Relaxed structures: Rb2SiAs2

One point defect at a time was put into Rb2SiAs2: Si vacancy; Si interstitial. The perfect cell has 30 atoms. Its lattice was held, and the atoms relaxed.

Rb2SiAs2 (Ibam), relaxed in HSE06:
{"group": "Ibam", "cell": {"a": 7.341, "b": 13.886, "c": 6.418}, "sites": [["As", "8j", 0.1589, 0.4047, 0.5], ["Rb", "8j", 0.1661, 0.1443, 0.5], ["Si", "4b", 0, 0.5, 0.25]]}

Rb2SiAs2 (Ibam), relaxed in PBEsol:
{"group": "Ibam", "cell": {"a": 7.22, "b": 13.734, "c": 6.373}, "sites": [["As", "8j", 0.1609, 0.4022, 0.5], ["Rb", "8j", 0.1655, 0.1438, 0.5], ["Si", "4b", 0, 0.5, 0.25]]}

Rb2SiAs2 (Ibam), relaxed in r2SCAN:
{"group": "Ibam", "cell": {"a": 7.307, "b": 13.883, "c": 6.406}, "sites": [["As", "8j", 0.1599, 0.0957, 0], ["Rb", "8j", 0.1642, 0.3554, 0], ["Si", "4a", 0, 0, 0.25]]}

A neutral Si vacancy in Rb2SiAs2 (Ibam), 30-atom cell, relaxed in HSE06:
{"group": "C2", "cell": {"a": 9.751, "b": 13.886, "c": 14.788, "beta": 101.4}, "sites": [["As", "4c", 0.0192, 0.6722, 0.88], ["As", "4c", 0.0319, 0.3512, 0.6353], ["As", "4c", 0.1195, 0.1529, 0.2049], ["As", "4c", 0.1613, 0.8512, 0.6932], ["As", "4c", 0.1712, 0.8142, 0.961], ["As", "4c", 0.188, 0.1589, 0.4729], ["Rb", "4c", 0.0128, 0.3898, 0.1381], ["Rb", "4c", 0.0386, 0.6098, 0.6398], ["Rb", "4c", 0.1241, 0.8893, 0.188], ["Rb", "4c", 0.1513, 0.1112, 0.6908], ["Rb", "4c", 0.1905, 0.8981, 0.4684], ["Rb", "4c", 0.1955, 0.0971, 0.9661], ["Si", "2b", 0, 0.2555, 0.5], ["Si", "4c", 0.154, 0.2534, 0.3376], ["Si", "4c", 0.1946, 0.7481, 0.8218]]}

A neutral Si vacancy in Rb2SiAs2 (Ibam), 30-atom cell, relaxed in PBEsol:
{"group": "C2", "cell": {"a": 9.631, "b": 13.734, "c": 14.649, "beta": 101.9}, "sites": [["As", "4c", 0.0152, 0.6701, 0.8812], ["As", "4c", 0.0325, 0.3544, 0.6361], ["As", "4c", 0.1191, 0.1502, 0.2036], ["As", "4c", 0.1604, 0.8545, 0.6945], ["As", "4c", 0.1686, 0.814, 0.9647], ["As", "4c", 0.1893, 0.1567, 0.4731], ["Rb", "4c", 0.0104, 0.3892, 0.1369], ["Rb", "4c", 0.038, 0.6108, 0.6401], ["Rb", "4c", 0.1244, 0.8893, 0.1904], ["Rb", "4c", 0.1539, 0.1138, 0.6928], ["Rb", "4c", 0.1904, 0.8984, 0.4693], ["Rb", "4c", 0.1941, 0.0938, 0.9672], ["Si", "2b", 0, 0.2559, 0.5], ["Si", "4c", 0.1543, 0.2538, 0.3368], ["Si", "4c", 0.1939, 0.748, 0.8237]]}

A neutral Si vacancy in Rb2SiAs2 (Ibam), 30-atom cell, relaxed in r2SCAN:
{"group": "C2", "cell": {"a": 9.718, "b": 13.883, "c": 14.75, "beta": 101.54}, "sites": [["As", "4c", 0.018, 0.6712, 0.8785], ["As", "4c", 0.0329, 0.3519, 0.6358], ["As", "4c", 0.1185, 0.1524, 0.2045], ["As", "4c", 0.1611, 0.852, 0.6936], ["As", "4c", 0.1728, 0.8133, 0.962], ["As", "4c", 0.189, 0.1591, 0.4733], ["Rb", "4c", 0.0099, 0.39, 0.1367], ["Rb", "4c", 0.0373, 0.6096, 0.639], ["Rb", "4c", 0.1245, 0.8899, 0.1887], ["Rb", "4c", 0.1558, 0.1123, 0.693], ["Rb", "4c", 0.1889, 0.8994, 0.468], ["Rb", "4c", 0.195, 0.0943, 0.9664], ["Si", "2b", 0, 0.2559, 0.5], ["Si", "4c", 0.1537, 0.2538, 0.3374], ["Si", "4c", 0.195, 0.7478, 0.8221]]}

A neutral Si interstitial in Rb2SiAs2 (Ibam), 30-atom cell, relaxed in HSE06:
31
Lattice="3.6705 6.9432 -3.2092 -3.6705 6.9432 3.2092 7.341 0 12.837" pbc="T T T"
Si 3.527 6.9 -1.755
Rb 1.246 8.832 -0.071
As 2.604 5.589 0.018
As 1.121 12.459 0.008
Si 3.694 6.706 1.787
As 0.924 1.903 2.279
Rb -0.983 8.848 2.831
As 2.602 8.32 3.198
Rb 2.411 11.947 3.195
Rb 1.171 5.024 3.361
As 4.735 5.461 3.481
Si 1.359 1.542 4.459
Si 3.642 7.007 4.915
Rb 6.117 4.983 6.504
As 2.264 5.827 6.453
Rb 1.019 9.007 6.53
Rb 4.67 11.964 6.48
As 4.786 8.281 6.552
Rb 2.779 2.501 7.158
Si 3.547 6.953 8.082
As 9.473 7.883 9.456
Rb 8.475 4.636 9.57
As 4.67 5.438 9.553
As 6.163 12.306 9.578
Rb 4.962 1.841 9.719
Rb 6.058 8.77 9.656
As 2.498 8.24 9.768
Si 3.634 6.745 11.233
As 4.86 7.986 12.839
Rb 6.17 4.633 12.925
Si 3.588 6.707 14.398

A neutral Si interstitial in Rb2SiAs2 (Ibam), 30-atom cell, relaxed in PBEsol:
31
Lattice="3.6102 6.8672 -3.1865 -3.6102 6.8672 3.1865 7.2203 0 12.7458" pbc="T T T"
Si 3.46 6.828 -1.733
As 2.524 5.463 0.002
Rb 1.17 8.699 -0.03
As 1.122 12.284 0.026
Si 4.916 8.412 1.323
Si 3.632 6.57 1.757
As 0.805 1.952 2.315
Rb -1.037 8.725 2.866
As 2.607 8.288 3.128
Rb 2.369 11.827 3.169
Rb 1.133 4.989 3.353
As 4.661 5.332 3.465
Si 3.618 6.954 4.856
Rb 6.04 4.947 6.444
As 2.208 5.78 6.374
Rb 4.585 11.862 6.412
As 4.754 8.238 6.494
Rb 0.95 8.886 6.485
Rb 2.79 2.548 7.118
Si 3.5 6.895 8.005
As 9.326 7.836 9.37
Rb 8.339 4.592 9.496
As 4.602 5.337 9.453
As 6.064 12.121 9.494
Rb 4.898 1.804 9.637
Rb 5.977 8.662 9.586
As 2.468 8.192 9.694
Si 3.59 6.659 11.14
As 4.824 7.903 12.739
Rb 6.084 4.552 12.867
Si 3.545 6.615 14.289

A neutral Si interstitial in Rb2SiAs2 (Ibam), 30-atom cell, relaxed in r2SCAN:
31
Lattice="3.6536 6.9413 -3.2031 -3.6536 6.9413 3.2031 7.3071 0 12.8123" pbc="T T T"
Si 3.512 6.886 -1.762
Rb 1.259 8.85 -0.09
As 2.581 5.617 0.036
As 1.124 12.438 0.002
Si 3.668 6.77 1.798
As 0.992 1.873 2.222
Rb -0.943 8.903 2.761
As 2.541 8.329 3.243
Rb 2.408 11.981 3.206
Rb 1.164 5.021 3.345
As 4.748 5.512 3.461
Si 1.372 1.58 4.41
Si 3.623 7.008 4.926
Rb 6.075 4.944 6.491
As 2.261 5.793 6.45
Rb 1.042 9.024 6.504
Rb 4.65 11.919 6.462
As 4.774 8.271 6.57
Rb 2.742 2.454 7.155
Si 3.529 6.93 8.081
As 9.414 7.88 9.441
Rb 8.404 4.632 9.552
As 4.658 5.416 9.553
As 6.113 12.29 9.571
Rb 4.9 1.831 9.7
Rb 6.028 8.769 9.663
As 2.458 8.217 9.752
Si 3.603 6.729 11.219
As 4.835 7.98 12.811
Rb 6.159 4.634 12.882
Si 3.567 6.7 14.373
